Relaxed structures: Mg8SeTe7

Biaxial strain was applied to Mg8SeTe7 in the (100) plane. Positive strain is tensile. Indices refer to the conventional cell of the ordered crystal (Fmm2). On the cubic axes of the simpler crystal in which Se and Te aren't told apart, (100) is of the type {110}. The atoms and the rest of the lattice relaxed, so that the only stress is the imposed one.

Mg8SeTe7 (Fmm2), relaxed in HSE06 (VASP):
{"group": "Fmm2", "cell": {"a": 9.041, "b": 18.091, "c": 12.77}, "sites": [["Mg", "8b", 0.25, 0.25, 0.2477], ["Mg", "8c", 0, 0.1162, 0.9952], ["Mg", "8c", 0, 0.1264, 0.4994], ["Mg", "8d", 0.2369, 0, 0.7575], ["Se", "4a", 0, 0, 0.8749], ["Te", "4a", 0, 0, 0.3742], ["Te", "8c", 0, 0.246, 0.8755], ["Te", "16e", 0.249, 0.1226, 0.1251]]}

Mg8SeTe7 (Fmm2), -1.5% biaxial strain in the (100) plane, relaxed in HSE06 (VASP):
{"group": "Fmm2", "cell": {"a": 9.168, "b": 17.819, "c": 12.578}, "sites": [["Mg", "8b", 0.25, 0.25, 0.2491], ["Mg", "8c", 0, 0.1163, 0.9968], ["Mg", "8c", 0, 0.1262, 0.5005], ["Mg", "8d", 0.2366, 0, 0.7592], ["Se", "4a", 0, 0, 0.8739], ["Te", "4a", 0, 0, 0.3721], ["Te", "8c", 0, 0.246, 0.8741], ["Te", "16e", 0.2492, 0.1225, 0.1237]]}

Mg8SeTe7 (Fmm2), -1.5% biaxial strain in the (100) plane, relaxed in PBEsol (VASP):
{"group": "Fmm2", "cell": {"a": 9.155, "b": 17.773, "c": 12.546}, "sites": [["Mg", "8b", 0.25, 0.25, 0.2491], ["Mg", "8c", 0, 0.1161, 0.997], ["Mg", "8c", 0, 0.1263, 0.5005], ["Mg", "8d", 0.2364, 0, 0.7595], ["Se", "4a", 0, 0, 0.8738], ["Te", "4a", 0, 0, 0.3717], ["Te", "8c", 0, 0.2458, 0.874], ["Te", "16e", 0.2492, 0.1224, 0.1235]]}

Mg8SeTe7 (Fmm2), -1.5% biaxial strain in the (100) plane, relaxed in r2SCAN (VASP):
{"group": "Fmm2", "cell": {"a": 9.169, "b": 17.822, "c": 12.584}, "sites": [["Mg", "8b", 0.25, 0.25, 0.251], ["Mg", "8c", 0, 0.1162, 0.0032], ["Mg", "8c", 0, 0.1263, 0.4996], ["Mg", "8d", 0.2364, 0, 0.2407], ["Se", "4a", 0, 0, 0.126], ["Te", "4a", 0, 0, 0.6279], ["Te", "8c", 0, 0.2459, 0.1259], ["Te", "16e", 0.2493, 0.1225, 0.8763]]}

Mg8SeTe7 (Fmm2), -0.75% biaxial strain in the (100) plane, relaxed in HSE06 (VASP):
{"group": "Fmm2", "cell": {"a": 9.103, "b": 17.955, "c": 12.674}, "sites": [["Mg", "8b", 0.25, 0.25, 0.2516], ["Mg", "8c", 0, 0.1162, 0.0041], ["Mg", "8c", 0, 0.1263, 0.5001], ["Mg", "8d", 0.2367, 0, 0.2417], ["Se", "4a", 0, 0, 0.1256], ["Te", "4a", 0, 0, 0.6268], ["Te", "8c", 0, 0.246, 0.1252], ["Te", "16e", 0.2491, 0.1226, 0.8756]]}

Mg8SeTe7 (Fmm2), -0.75% biaxial strain in the (100) plane, relaxed in PBEsol (VASP):
{"group": "Fmm2", "cell": {"a": 9.085, "b": 17.908, "c": 12.641}, "sites": [["Mg", "8b", 0.25, 0.25, 0.2483], ["Mg", "8c", 0, 0.1161, 0.9961], ["Mg", "8c", 0, 0.1264, 0.4998], ["Mg", "8d", 0.2366, 0, 0.7586], ["Se", "4a", 0, 0, 0.8743], ["Te", "4a", 0, 0, 0.3729], ["Te", "8c", 0, 0.2458, 0.8748], ["Te", "16e", 0.249, 0.1225, 0.1243]]}

Mg8SeTe7 (Fmm2), -0.75% biaxial strain in the (100) plane, relaxed in r2SCAN (VASP):
{"group": "Fmm2", "cell": {"a": 9.104, "b": 17.958, "c": 12.679}, "sites": [["Mg", "8b", 0.25, 0.25, 0.2483], ["Mg", "8c", 0, 0.1161, 0.9959], ["Mg", "8c", 0, 0.1264, 0.4999], ["Mg", "8d", 0.2366, 0, 0.7584], ["Se", "4a", 0, 0, 0.8745], ["Te", "4a", 0, 0, 0.3732], ["Te", "8c", 0, 0.2459, 0.8748], ["Te", "16e", 0.2492, 0.1226, 0.1244]]}

Mg8SeTe7 (Fmm2), +0.75% biaxial strain in the (100) plane, relaxed in HSE06 (VASP):
{"group": "Fmm2", "cell": {"a": 8.982, "b": 18.226, "c": 12.865}, "sites": [["Mg", "8b", 0.25, 0.25, 0.2471], ["Mg", "8c", 0, 0.1162, 0.9945], ["Mg", "8c", 0, 0.1264, 0.4989], ["Mg", "8d", 0.2371, 0, 0.7568], ["Se", "4a", 0, 0, 0.8753], ["Te", "4a", 0, 0, 0.3752], ["Te", "8c", 0, 0.246, 0.8761], ["Te", "16e", 0.2489, 0.1227, 0.1257]]}

Mg8SeTe7 (Fmm2), +0.75% biaxial strain in the (100) plane, relaxed in PBEsol (VASP):
{"group": "Fmm2", "cell": {"a": 8.953, "b": 18.179, "c": 12.832}, "sites": [["Mg", "8b", 0.25, 0.25, 0.247], ["Mg", "8c", 0, 0.116, 0.9945], ["Mg", "8c", 0, 0.1266, 0.4987], ["Mg", "8d", 0.2369, 0, 0.7569], ["Se", "4a", 0, 0, 0.8752], ["Te", "4a", 0, 0, 0.3751], ["Te", "8c", 0, 0.2458, 0.8762], ["Te", "16e", 0.2488, 0.1226, 0.1258]]}

Mg8SeTe7 (Fmm2), +0.75% biaxial strain in the (100) plane, relaxed in r2SCAN (VASP):
{"group": "Fmm2", "cell": {"a": 8.984, "b": 18.229, "c": 12.871}, "sites": [["Mg", "8b", 0.25, 0.25, 0.2471], ["Mg", "8c", 0, 0.1161, 0.9945], ["Mg", "8c", 0, 0.1265, 0.4988], ["Mg", "8d", 0.2369, 0, 0.7569], ["Se", "4a", 0, 0, 0.8753], ["Te", "4a", 0, 0, 0.3751], ["Te", "8c", 0, 0.2459, 0.8761], ["Te", "16e", 0.249, 0.1226, 0.1257]]}

Mg8SeTe7 (Fmm2), +1.5% biaxial strain in the (100) plane, relaxed in HSE06 (VASP):
{"group": "Fmm2", "cell": {"a": 8.926, "b": 18.362, "c": 12.961}, "sites": [["Mg", "8b", 0.25, 0.25, 0.2466], ["Mg", "8c", 0, 0.1162, 0.9939], ["Mg", "8c", 0, 0.1265, 0.4984], ["Mg", "8d", 0.2372, 0, 0.7561], ["Se", "4a", 0, 0, 0.8756], ["Te", "4a", 0, 0, 0.376], ["Te", "8c", 0, 0.246, 0.8766], ["Te", "16e", 0.2489, 0.1227, 0.1263]]}

Mg8SeTe7 (Fmm2), +1.5% biaxial strain in the (100) plane, relaxed in PBEsol (VASP):
{"group": "Fmm2", "cell": {"a": 8.892, "b": 18.314, "c": 12.928}, "sites": [["Mg", "8b", 0.25, 0.25, 0.2464], ["Mg", "8c", 0, 0.116, 0.9938], ["Mg", "8c", 0, 0.1266, 0.4982], ["Mg", "8d", 0.2371, 0, 0.7561], ["Se", "4a", 0, 0, 0.8757], ["Te", "4a", 0, 0, 0.376], ["Te", "8c", 0, 0.2458, 0.8768], ["Te", "16e", 0.2487, 0.1226, 0.1264]]}

Mg8SeTe7 (Fmm2), +1.5% biaxial strain in the (100) plane, relaxed in r2SCAN (VASP):
{"group": "Fmm2", "cell": {"a": 8.929, "b": 18.365, "c": 12.967}, "sites": [["Mg", "8b", 0.25, 0.25, 0.2534], ["Mg", "8c", 0, 0.1161, 0.0061], ["Mg", "8c", 0, 0.1266, 0.5016], ["Mg", "8d", 0.2371, 0, 0.2438], ["Se", "4a", 0, 0, 0.1244], ["Te", "4a", 0, 0, 0.624], ["Te", "8c", 0, 0.2459, 0.1234], ["Te", "16e", 0.2489, 0.1227, 0.8737]]}

Mg8SeTe7 (Fmm2), +1.5% biaxial strain in the (100) plane, other dimensions held, relaxed in HSE06 (VASP):
{"group": "Fmm2", "cell": {"a": 9.041, "b": 18.362, "c": 12.961}, "sites": [["Mg", "8b", 0.25, 0.25, 0.2472], ["Mg", "8c", 0, 0.1163, 0.9945], ["Mg", "8c", 0, 0.1264, 0.499], ["Mg", "8d", 0.2372, 0, 0.7567], ["Se", "4a", 0, 0, 0.8753], ["Te", "4a", 0, 0, 0.3753], ["Te", "8c", 0, 0.2461, 0.876], ["Te", "16e", 0.249, 0.1227, 0.1257]]}

Mg8SeTe7 (Fmm2), +1.5% biaxial strain in the (100) plane, other dimensions held, relaxed in PBEsol (VASP):
{"group": "Fmm2", "cell": {"a": 9.017, "b": 18.314, "c": 12.928}, "sites": [["Mg", "8b", 0.25, 0.25, 0.2471], ["Mg", "8c", 0, 0.1161, 0.9945], ["Mg", "8c", 0, 0.1265, 0.4988], ["Mg", "8d", 0.237, 0, 0.7568], ["Se", "4a", 0, 0, 0.8753], ["Te", "4a", 0, 0, 0.3752], ["Te", "8c", 0, 0.2459, 0.8762], ["Te", "16e", 0.2489, 0.1226, 0.1257]]}

Mg8SeTe7 (Fmm2), +1.5% biaxial strain in the (100) plane, other dimensions held, relaxed in r2SCAN (VASP):
{"group": "Fmm2", "cell": {"a": 9.042, "b": 18.365, "c": 12.967}, "sites": [["Mg", "8b", 0.25, 0.25, 0.2528], ["Mg", "8c", 0, 0.1162, 0.0056], ["Mg", "8c", 0, 0.1264, 0.5011], ["Mg", "8d", 0.237, 0, 0.2432], ["Se", "4a", 0, 0, 0.1247], ["Te", "4a", 0, 0, 0.6247], ["Te", "8c", 0, 0.246, 0.124], ["Te", "16e", 0.249, 0.1227, 0.8743]]}
